CsRbTiBr3I3 (C2)

This crystal was derived from Cs2SnBr3I3 (Fmm2; itself made from Cs2SnI6 by substitution) by replacing 50% of the Cs by Rb in an ordered pattern, then replacing Sn by Ti.

We optimised the atoms and lattice with plane-wave PBEsol in VASP, keeping the symmetry. We then ran rSCAN (GPAW) on the result. For comparison we relaxed it with the machine-learned potential PET-OMAD-S.

Computing times, on virtual CPUs of a shared server
Method | k-points | One run
PBEsol (VASP) | 4×4×4 | not given
rSCAN (GPAW) | 4×4×4 | 8 min on 4 CPUs
PET-OMAD-S | n/a | under 1 s on 1 CPU
One run is the wall time to compute the 9-atom cell from scratch, at fixed geometry with those k-points, plus any analysis of its bands, orbitals and charges, which differs between methods.

Spin-orbit coupling is left out of the properties listed below, though the crystal holds I. The formation energy's elemental references include the Br2 molecule and the I2 molecule.

Property | Method and value
Band gap (eV) | PBEsol gives 0.68, rSCAN gives 0.93
Formation energy (eV/atom) | PBEsol gives −1.485, PET-OMAD-S gives −1.450
Volume per atom (Å³) | PBEsol gives 36.53, PET-OMAD-S gives 36.38
Bulk modulus (GPa) | PET-OMAD-S gives 11
Harmonic-mean hole mass (m_e) | PBEsol gives 0.65, rSCAN gives 0.68

In PBEsol the gap is indirect; the valence edge is mainly I p; the conduction edge is mainly Ti d. Local-orbital PBE in the program SIESTA disagrees on the volume per atom, giving 39.92 Å³.

At 0 K, PET-OMAD-S finds no imaginary vibration in a supercell of 72 atoms.

The crystal is monoclinic (C2). Its primitive cell in extended XYZ format, in Å:
9
Lattice="5.5491 -0.0202 -5.5088 5.5491 -5.3772 -0.0206 0 -5.3973 -5.5294" pbc="T T T"
Br 8.524 -5.397 -5.529
Br 5.502 -2.497 -5.602
Br 5.502 -8.298 -5.457
Ti 11.007 -5.397 -5.529
I 5.568 -5.52 -8.284
I 5.568 -5.275 -2.775
I 2.693 -5.397 -5.529
Rb 8.42 -8.096 -8.294
Cs 2.709 -2.699 -2.765